Relaxed structures: MnNiAl2

Films of MnNiAl2 with (110) faces were cut to different thicknesses. Each has the bulk's composition, and bare surfaces. The in-plane lattice was held at the bulk's, and all atoms relaxed.

The (110) surface of MnNiAl2 (P4/mmm), 3.9 Å film, spin-polarized, relaxed in LDA (GPAW):
8
Lattice="6.1426 0 0 0 3.9146 0 0 0 14.9563" pbc="T T F"
Al 1.675 0 6.365
Al 4.467 0 6.365
Ni 3.071 1.957 6.582
Mn 0 1.957 6.752
Mn 0 0 8.204
Ni 3.071 0 8.374
Al 1.675 1.957 8.591
Al 4.467 1.957 8.591

The (110) surface of MnNiAl2 (P4/mmm), 5.9 Å film, spin-polarized, relaxed in LDA (GPAW):
12
Lattice="6.1426 0 0 0 3.9146 0 0 0 16.9126" pbc="T T F"
Al 1.636 0 6.394
Al 4.506 0 6.394
Mn 0 1.957 6.637
Ni 3.071 1.957 6.572
Mn 0 0 8.456
Ni 3.071 0 8.456
Al 1.647 1.957 8.456
Al 4.495 1.957 8.456
Mn 0 1.957 10.275
Ni 3.071 1.957 10.341
Al 1.636 0 10.519
Al 4.506 0 10.519

The (110) surface of MnNiAl2 (P4/mmm), 7.8 Å film, spin-polarized, relaxed in LDA (GPAW):
16
Lattice="6.1426 0 0 0 3.9146 0 0 0 18.8688" pbc="T T F"
Al 1.658 0 6.384
Al 4.484 0 6.384
Mn 0 1.957 6.62
Ni 3.071 1.957 6.586
Mn 0 0 8.411
Ni 3.071 0 8.472
Al 1.616 1.957 8.463
Al 4.526 1.957 8.463
Al 1.616 0 10.406
Al 4.526 0 10.406
Ni 3.071 1.957 10.396
Mn 0 1.957 10.458
Mn 0 0 12.249
Ni 3.071 0 12.282
Al 1.658 1.957 12.485
Al 4.484 1.957 12.485
